Crystal record: W2IrPt (P2/m)

This crystal was derived from MoPt (Pmma) by replacing Mo by W, then making a 2 + 2 superlattice of Pt and Ir (100) planes.

We optimised the atoms and lattice with plane-wave r2SCAN in VASP, keeping the symmetry. We then ran r2SCAN-L (VASP) on the result. For comparison we relaxed it with the machine-learned potential SevenNet-0.

Computing times, on virtual CPUs of a shared AMD EPYC server
Method | k-points | One run
r2SCAN (VASP) | 15×8×5 | not given
r2SCAN (GPAW) | 15×8×5 | 8 min on 8 CPUs
r2SCAN-L (VASP) | 15×8×5 | not given
SevenNet-0 | n/a | under 1 s on 1 CPU
One run is the wall time to compute the 8-atom cell from scratch, at fixed geometry with those k-points, plus any analysis of its bands, orbitals and charges, which differs between methods.

r2SCAN-L is an orbital-free form of r2SCAN, which takes the density's Laplacian in place of the kinetic energy density. The density of states is a broadened average over interpolated bands, and can be 20% or more from the value at the Fermi level itself.

The crystal is monoclinic (P2/m). Its primitive cell in fractional coordinates:
a, b, c = 2.755, 4.9, 8.954 Å; α, β, γ = 89.97°, 90°, 90°
W 0 0.1727 0.3789
W 0 0.1657 0.8705
W 0 0.8343 0.1295
W 0 0.8273 0.6211
Ir 0.5 0.6744 0.3747
Ir 0.5 0.3256 0.6253
Pt 0.5 0.6675 0.8756
Pt 0.5 0.3325 0.1244

Property | Method and value
Formation energy (eV/atom) | r2SCAN gives −0.286, SevenNet-0 gives −0.380
Volume per atom (Å³) | r2SCAN gives 15.11, SevenNet-0 gives 15.47
Bulk modulus (GPa) | SevenNet-0 gives 335
Density of states within 0.4 eV of E_F (states/eV per atom) | r2SCAN gives 0.49, r2SCAN-L gives 0.53

It has no band gap in r2SCAN.

At 0 K, SevenNet-0 finds no imaginary vibration in a supercell of 64 atoms.